Relaxed structures: W3S4Se2

A uniaxial stress strained a sheet of W3S4Se2 along a shortest lattice vector. Positive strain is tensile. The atoms and the rest of the lattice relaxed, so that the only stress is the imposed one.

A sheet of W3S4Se2, -3% uniaxial strain along a shortest lattice vector, relaxed in PBEsol (VASP):
9
Lattice="-1.546 -8.3195 0 3.0921 0 0 0 0 16.3035" pbc="T T F"
S 1.546 -6.469 6.532
S 0 -3.708 6.525
S 1.546 -0.928 6.485
W 0 -5.538 8.093
W 1.546 -2.748 8.067
W 0 -0.009 8.063
S 1.546 -0.926 9.628
Se 1.546 -6.503 9.816
Se 0 -3.674 9.81

A sheet of W3S4Se2, -1.5% uniaxial strain along a shortest lattice vector, relaxed in PBEsol (VASP):
9
Lattice="-1.5699 -8.2977 0 3.1399 0 0 0 0 16.3035" pbc="T T F"
S 1.57 -6.45 6.54
S 0 -3.696 6.533
S 1.57 -0.924 6.491
W 0 -5.527 8.093
W 1.57 -2.744 8.067
W 0 -0.014 8.063
S 1.57 -0.922 9.62
Se 1.57 -6.485 9.808
Se 0 -3.663 9.803

A sheet of W3S4Se2, +1.5% uniaxial strain along a shortest lattice vector, relaxed in PBEsol (VASP):
9
Lattice="-1.6178 -8.2489 0 3.2355 0 0 0 0 16.3035" pbc="T T F"
S 0 -3.67 6.547
S 1.618 -0.913 6.505
S 1.618 -6.408 6.556
W 0 -5.504 8.094
W 1.618 -2.736 8.067
W 0 -0.023 8.063
S 1.618 -0.913 9.605
Se 1.618 -6.444 9.795
Se 0 -3.637 9.788

A sheet of W3S4Se2, +3% uniaxial strain along a shortest lattice vector, relaxed in PBEsol (VASP):
9
Lattice="-1.6417 -8.2222 0 3.2833 0 0 0 0 16.3035" pbc="T T F"
S 1.642 -0.908 6.511
S 1.642 -6.385 6.563
S 0 -3.655 6.554
W 0 -5.49 8.094
W 1.642 -2.731 8.067
W 0 -0.027 8.063
S 1.642 -0.908 9.598
Se 1.642 -6.421 9.788
Se 0 -3.622 9.781

A sheet of W3S4Se2, +3% uniaxial strain along a shortest lattice vector, other dimensions held, relaxed in PBEsol (VASP):
9
Lattice="-1.6417 -8.274 0 3.2833 0 0 0 0 16.3035" pbc="T T F"
S 1.642 -0.914 6.514
S 1.642 -6.427 6.567
S 0 -3.679 6.558
W 0 -5.523 8.094
W 1.642 -2.745 8.067
W 0 -0.027 8.063
S 1.642 -0.914 9.596
Se 1.642 -6.462 9.784
Se 0 -3.646 9.777
